Orthorhombic In4SnPb3 from first principles

This crystal was modelled from InSn (I41/amd) by replacing 75% of the Sn by Pb in an ordered pattern.

The geometry is from PBEsol (420 eV cutoff) under symmetry constraints. Values from the hybrid HSE06, the machine-learned potential MACE-MPA-0 and r2SCAN follow a separate relaxation.

Computing times, on virtual CPUs of a shared Intel Xeon server
Method | k-points | One run
PBEsol | 11×11×8 | 4.9 min on 2 CPUs
r2SCAN | 11×11×8 | 2.5 min on 4 CPUs
HISS | 9×9×7 | 5 min on 16 CPUs
HSE06 | 9×9×7 | 5.3 min on 16 CPUs
MACE-MPA-0 | n/a | under 1 s on 1 CPU
One run is the wall time to compute the 8-atom cell from scratch, at fixed geometry with those k-points, plus any analysis of its bands, orbitals and charges, which differs between methods.

HSE06 tends to make a metal's bands too wide and its moments too large, so a GGA is often nearer to measurement. The density of states is a broadened average over interpolated bands, and can be 20% or more from the value at the Fermi level itself.

The crystal is orthorhombic (C222). Its primitive cell in JSON:
{"lattice_angstrom": [[-2.4382, 2.4382, -4.6177], [2.4382, -2.4382, -4.6177], [-4.8976, -4.8976, 0.0]], "species": ["In", "In", "In", "In", "Sn", "Pb", "Pb", "Pb"], "fractional": [[0.5, 0.0, 0.7553], [0.0, 0.5, 0.2447], [0.5, 0.5, 0.0], [0.0, 0.0, 0.5], [0.0, 0.0, 0.0], [0.5, 0.5, 0.5], [0.0, 0.5, 0.7543], [0.5, 0.0, 0.2457]]}

At 0 K, r2SCAN finds a vibration that is very soft or unstable.

Method | Formation energy (eV/atom) | Volume per atom (Å³) | Bulk modulus (GPa) | Density of states within 0.4 eV of E_F (states/eV per atom)
PBEsol | 0.005 | 27.57 | n/a | 0.49
HSE06 | 0.027 | 28.58 | n/a | 0.44
MACE-MPA-0 | 0.012 | 29.20 | 37 | n/a
r2SCAN | 0.040 | 28.53 | n/a | 0.48

It has no band gap in PBEsol, and the states at the Fermi level are mainly Pb p and In p. It has none in HISS or HSE06 either.